Computed properties of AgInTe2 (P21)

AgInTe2 was modelled from AgInTe2 (Pna21; itself a constructed crystal) by rearranging the Ag and In atoms into a pattern of space group P21.

The geometry is from r2SCAN (VASP, 450 eV cutoff) under symmetry constraints. Single-point runs followed with G0W0@HSE06 (VASP).

Computing times, on virtual CPUs of a shared Intel Xeon server
Method | k-points | One run
r2SCAN (VASP) | 4×3×4 | 4.1 min on 8 CPUs
HLE17 (VASP) | 4×3×4 | 10 min on 4 CPUs
HSE06 (VASP) | 2×2×2 | 3.7 min on 16 CPUs
B1WC (VASP) | 2×2×2 | 2.9 min on 16 CPUs
G0W0@HSE06 (VASP) | 1×1×1 | 10 min on 12 CPUs
evGW0@r2SCAN (VASP) | 1×1×1 | 8.2 min on 12 CPUs
One run is the wall time to compute the 16-atom cell from scratch, at fixed geometry with those k-points, plus any analysis of its bands, orbitals and charges, which differs between methods.

The G0W0@HSE06 gap is rough, as its basis and k-mesh aren't fully converged. Spin-orbit coupling is left out of the properties listed below, though the crystal holds Te. Optical values are for the mean permittivity over polarisations, from direct transitions, broadened by 0.1 eV or more, and lack excitons, local fields and phonons. They have a k-mesh of their own (6×4×6), which can leave them a few per cent off. For G0W0@HSE06 they come from the transitions of r2SCAN, all moved by the difference between the direct gaps, which can jump by a few tenths of an eV where that gap changes its k-point or its bands. The onset of absorption is not the band gap. In tests on known crystals, it was typically 23% too low in PBEsol and 8% too low in r2SCAN.

The crystal is monoclinic (P21). Its primitive cell in extended XYZ format, in Å:
16
Lattice="7.9025 0.0283 0 -0.0018 9.1872 0 0 0 7.5478" pbc="T T T"
Ag 0.777 1.092 7.527
Ag 7.191 8.036 3.681
Ag 3.284 5.788 3.753
Ag 4.77 8.06 7.455
In 4.592 3.472 0.111
In 0.687 5.809 0.013
In 7.371 3.436 3.885
In 3.373 1.071 3.787
Te 0.668 5.774 4.722
Te 7.324 3.417 0.987
Te 3.393 1.106 0.948
Te 4.632 8.009 4.707
Te 0.703 1.06 4.731
Te 7.33 8.087 0.933
Te 3.357 5.82 0.957
Te 4.639 3.492 4.761

Property | Method and value
Band gap (eV) | r2SCAN gives 0.30, G0W0@HSE06 gives 0.59
Formation energy (eV/atom) | r2SCAN gives −0.339
Volume per atom (Å³) | r2SCAN gives 34.25
Onset of strong absorption (10 per μm), in eV | r2SCAN gives 1.70, G0W0@HSE06 gives 1.73

In r2SCAN the gap is direct; the valence edge is mainly Te p and Ag d; the conduction edge is mainly In s, Te s and Te p. The self-consistent evGW0@r2SCAN in the program VASP gives a band gap of 0.39 eV. Local-orbital LDA in the program SIESTA disagrees on the formation energy, giving −0.129 eV/atom. PBEsol in the program VASP disagrees on the formation energy, giving −0.187 eV/atom.

A sample of this composition has been made, with a cell that fits I-42d (Guehne et al., 2022).

At 0 K, the machine-learned potential SevenNet-l3i5 finds no imaginary vibration in a supercell of 64 atoms. In r2SCAN another ordering, of space group Pna21, lies 31 meV/atom lower.